Relaxed structures: Pt2GeSi

A uniaxial stress strained Pt2GeSi along [001]. Positive strain is tensile. Indices refer to the conventional cell of the ordered crystal (Pmc21). The atoms and the rest of the lattice relaxed, so that the only stress is the imposed one.

Pt2GeSi (Pmc21), -1.2% uniaxial strain along [001], relaxed in PBEsol (VASP):
{"group": "Pmc2_1", "cell": {"a": 3.682, "b": 6.019, "c": 5.591}, "sites": [["Ge", "2a", 0, 0.3401, 0.1797], ["Pt", "2a", 0, 0.0515, 0.4985], ["Pt", "2b", 0.5, 0.432, 0.504], ["Si", "2b", 0.5, 0.162, 0.8179]]}

Pt2GeSi (Pmc21), +1.2% uniaxial strain along [001], relaxed in PBEsol (VASP):
{"group": "Pmc2_1", "cell": {"a": 3.646, "b": 5.98, "c": 5.727}, "sites": [["Ge", "2a", 0, 0.3392, 0.182], ["Pt", "2a", 0, 0.0496, 0.4965], ["Pt", "2b", 0.5, 0.432, 0.504], ["Si", "2b", 0.5, 0.1648, 0.8175]]}

Pt2GeSi (Pmc21), +2.4% uniaxial strain along [001], relaxed in PBEsol (VASP):
{"group": "Pmc2_1", "cell": {"a": 3.625, "b": 5.966, "c": 5.795}, "sites": [["Ge", "2a", 0, 0.3385, 0.183], ["Pt", "2a", 0, 0.0486, 0.4954], ["Pt", "2b", 0.5, 0.4317, 0.5042], ["Si", "2b", 0.5, 0.1664, 0.8174]]}

Pt2GeSi (Pmc21), +2.4% uniaxial strain along [001], other dimensions held, relaxed in PBEsol (VASP):
{"group": "Pmc2_1", "cell": {"a": 3.665, "b": 5.998, "c": 5.795}, "sites": [["Ge", "2a", 0, 0.3397, 0.1835], ["Pt", "2a", 0, 0.0475, 0.4931], ["Pt", "2b", 0.5, 0.4314, 0.5064], ["Si", "2b", 0.5, 0.1651, 0.817]]}
